Relaxed structures: V2GaC

In V2GaC, one Ga atom in 8 was replaced by Nb or Ir. All runs used one cell of 32 atoms, in which the atoms and the lattice relaxed.

Nb substituting for Ga in V2GaC (P63/mmc), 1 in 8, relaxed in r2SCAN:
{"group": "P-6m2", "cell": {"a": 5.811, "c": 12.983}, "sites": [["C", "2h", "1/3", "2/3", 0.2546], ["C", "6n", 0.3353, 0.1676, 0.2523], ["Ga", "1f", "2/3", "1/3", 0.5], ["Ga", "3j", 0.0088, 0.5044, 0], ["Ga", "3k", 0.1662, 0.3323, 0.5], ["Nb", "1a", 0, 0, 0], ["V", "2g", 0, 0, 0.3374], ["V", "2i", "2/3", "1/3", 0.1653], ["V", "6n", 0.167, 0.334, 0.1687], ["V", "6n", 0.5008, 0.0017, 0.3384]]}

Nb substituting for Ga in V2GaC (P63/mmc), 1 in 8, relaxed in PBEsol:
{"group": "P-6m2", "cell": {"a": 5.784, "c": 12.891}, "sites": [["C", "2h", "1/3", "2/3", 0.254], ["C", "6n", 0.3352, 0.1676, 0.2522], ["Ga", "1f", "2/3", "1/3", 0.5], ["Ga", "3j", 0.0076, 0.5038, 0], ["Ga", "3k", 0.1662, 0.3324, 0.5], ["Nb", "1a", 0, 0, 0], ["V", "2g", 0, 0, 0.3372], ["V", "2i", "2/3", "1/3", 0.1656], ["V", "6n", 0.1666, 0.3332, 0.1686], ["V", "6n", 0.5008, 0.0015, 0.338]]}

Nb substituting for Ga in V2GaC (P63/mmc), 1 in 8, relaxed in r2SCAN+SOC:
{"group": "P-6m2", "cell": {"a": 5.811, "c": 12.982}, "sites": [["C", "2h", "1/3", "2/3", 0.2547], ["C", "6n", 0.3353, 0.1676, 0.2523], ["Ga", "1f", "2/3", "1/3", 0.5], ["Ga", "3j", 0.0088, 0.5044, 0], ["Ga", "3k", 0.1662, 0.3323, 0.5], ["Nb", "1a", 0, 0, 0], ["V", "2g", 0, 0, 0.3374], ["V", "2i", "2/3", "1/3", 0.1653], ["V", "6n", 0.167, 0.3341, 0.1687], ["V", "6n", 0.5009, 0.0017, 0.3384]]}

Nb substituting for Ga in V2GaC (P63/mmc), 1 in 8, relaxed in HSE06:
{"group": "P-6m2", "cell": {"a": 5.77, "c": 12.953}, "sites": [["C", "2h", "1/3", "2/3", 0.2551], ["C", "6n", 0.3355, 0.1678, 0.2521], ["Ga", "1f", "2/3", "1/3", 0.5], ["Ga", "3j", 0.0079, 0.5039, 0], ["Ga", "3k", 0.1661, 0.3322, 0.5], ["Nb", "1a", 0, 0, 0], ["V", "2g", 0, 0, 0.3361], ["V", "2i", "2/3", "1/3", 0.1666], ["V", "6n", 0.1677, 0.3355, 0.1692], ["V", "6n", 0.501, 0.002, 0.3379]]}

Ir substituting for Ga in V2GaC (P63/mmc), 1 in 8, relaxed in r2SCAN:
{"group": "P-6m2", "cell": {"a": 5.823, "c": 12.82}, "sites": [["C", "2h", "1/3", "2/3", 0.2501], ["C", "6n", 0.3347, 0.1674, 0.2502], ["Ga", "1f", "2/3", "1/3", 0.5], ["Ga", "3j", 0.5027, 0.0053, 0], ["Ga", "3k", 0.1656, 0.3312, 0.5], ["Ir", "1a", 0, 0, 0], ["V", "2g", 0, 0, 0.3347], ["V", "2i", "2/3", "1/3", 0.1663], ["V", "6n", 0.0006, 0.5003, 0.3364], ["V", "6n", 0.1661, 0.3322, 0.1648]]}

Ir substituting for Ga in V2GaC (P63/mmc), 1 in 8, relaxed in PBEsol:
{"group": "P-6m2", "cell": {"a": 5.791, "c": 12.756}, "sites": [["C", "2h", "1/3", "2/3", 0.2501], ["C", "6n", 0.3347, 0.1673, 0.2502], ["Ga", "1f", "2/3", "1/3", 0.5], ["Ga", "3j", 0.5022, 0.0043, 0], ["Ga", "3k", 0.1658, 0.3317, 0.5], ["Ir", "1a", 0, 0, 0], ["V", "2g", 0, 0, 0.3349], ["V", "2i", "2/3", "1/3", 0.166], ["V", "6n", 0.0005, 0.5003, 0.3362], ["V", "6n", 0.1658, 0.3317, 0.165]]}

Ir substituting for Ga in V2GaC (P63/mmc), 1 in 8, relaxed in r2SCAN+SOC:
{"group": "P-6m2", "cell": {"a": 5.823, "c": 12.819}, "sites": [["C", "2h", "1/3", "2/3", 0.2503], ["C", "6n", 0.3347, 0.1673, 0.2501], ["Ga", "1f", "2/3", "1/3", 0.5], ["Ga", "3j", 0.5027, 0.0053, 0], ["Ga", "3k", 0.1657, 0.3313, 0.5], ["Ir", "1a", 0, 0, 0], ["V", "2g", 0, 0, 0.3347], ["V", "2i", "2/3", "1/3", 0.1662], ["V", "6n", 0.0005, 0.5003, 0.3364], ["V", "6n", 0.1661, 0.3322, 0.1647]]}

Ir substituting for Ga in V2GaC (P63/mmc), 1 in 8, relaxed in HSE06:
{"group": "P-6m2", "cell": {"a": 5.786, "c": 12.776}, "sites": [["C", "2h", "1/3", "2/3", 0.2508], ["C", "6n", 0.3355, 0.1677, 0.2499], ["Ga", "1f", "2/3", "1/3", 0.5], ["Ga", "3j", 0.5027, 0.0054, 0], ["Ga", "3k", 0.1651, 0.3302, 0.5], ["Ir", "1a", 0, 0, 0], ["V", "2g", 0, 0, 0.3328], ["V", "2i", "2/3", "1/3", 0.1672], ["V", "6n", 0.0002, 0.5001, 0.336], ["V", "6n", 0.1667, 0.3334, 0.166]]}
